Relaxed structures: ZrTiN2

Films of ZrTiN2 with (11-20) faces were cut to different thicknesses. Each has the bulk's composition, and bare surfaces. The in-plane lattice was held at the bulk's, and all atoms relaxed.

The (11-20) surface of ZrTiN2 (P-6m2), 4.6 Å film, relaxed in PBEsol (Quantum ESPRESSO):
12
Lattice="5.2543 0 0 0 5.2764 0 0 0 16.0462" pbc="T T F"
Zr 1.314 1.128 6.511
N 2.676 2.645 6.599
N 5.206 2.645 6.599
Ti 3.941 4.089 6.707
N 2.671 0.033 8.023
N 5.21 0.033 8.023
Ti 3.941 1.703 8.023
Zr 1.314 3.599 8.023
Ti 3.941 4.089 9.339
N 2.676 2.645 9.447
N 5.206 2.645 9.447
Zr 1.314 1.128 9.535

The (11-20) surface of ZrTiN2 (P-6m2), 6.1 Å film, relaxed in PBEsol (Quantum ESPRESSO):
16
Lattice="5.2543 0 0 0 5.2764 0 0 0 17.5693" pbc="T T F"
Zr 1.314 1.137 6.44
N 2.671 2.637 6.66
N 5.211 2.637 6.66
Ti 3.941 4.127 6.764
N 2.671 0.013 7.898
N 5.211 0.013 7.898
Ti 3.941 1.694 8.005
Zr 1.314 3.57 8.053
Zr 1.314 0.932 9.516
Ti 3.941 4.332 9.564
N 2.671 2.652 9.671
N 5.211 2.652 9.671
Ti 3.941 1.488 10.805
N 2.671 5.275 10.909
N 5.211 5.275 10.909
Zr 1.314 3.776 11.13

The (11-20) surface of ZrTiN2 (P-6m2), 7.6 Å film, relaxed in PBEsol (Quantum ESPRESSO):
20
Lattice="5.2543 0 0 0 5.2764 0 0 0 19.0925" pbc="T T F"
Zr 1.314 1.128 6.45
N 2.677 2.634 6.636
N 5.204 2.634 6.636
Ti 3.941 4.131 6.752
N 2.672 0.016 7.948
N 5.21 0.016 7.948
Ti 3.941 1.733 8.041
Zr 1.314 3.553 8.011
Zr 1.314 0.899 9.546
N 2.692 2.633 9.546
N 5.189 2.633 9.546
Ti 3.941 4.359 9.546
N 2.672 0.016 11.144
N 5.21 0.016 11.144
Ti 3.941 1.733 11.051
Zr 1.314 3.553 11.081
Ti 3.941 4.131 12.341
N 2.677 2.634 12.457
N 5.204 2.634 12.457
Zr 1.314 1.128 12.642

The (11-20) surface of ZrTiN2 (P-6m2), 9.1 Å film, relaxed in PBEsol (Quantum ESPRESSO):
24
Lattice="5.2543 0 0 0 5.2764 0 0 0 20.6156" pbc="T T F"
Zr 1.314 1.129 6.445
N 2.677 2.632 6.643
N 5.204 2.632 6.643
Ti 3.941 4.129 6.747
N 2.679 0.011 7.941
N 5.203 0.011 7.941
Ti 3.941 1.743 8.049
Zr 1.314 3.546 8.016
Zr 1.314 0.897 9.5
N 2.688 2.638 9.583
N 5.193 2.638 9.583
Ti 3.941 4.376 9.552
N 2.688 0 11.032
N 5.193 0 11.032
Ti 3.941 1.737 11.063
Zr 1.314 3.535 11.115
Zr 1.314 0.907 12.599
Ti 3.941 4.381 12.567
N 2.679 2.649 12.674
N 5.203 2.649 12.674
Ti 3.941 1.491 13.869
N 2.677 5.27 13.973
N 5.204 5.27 13.973
Zr 1.314 3.768 14.171
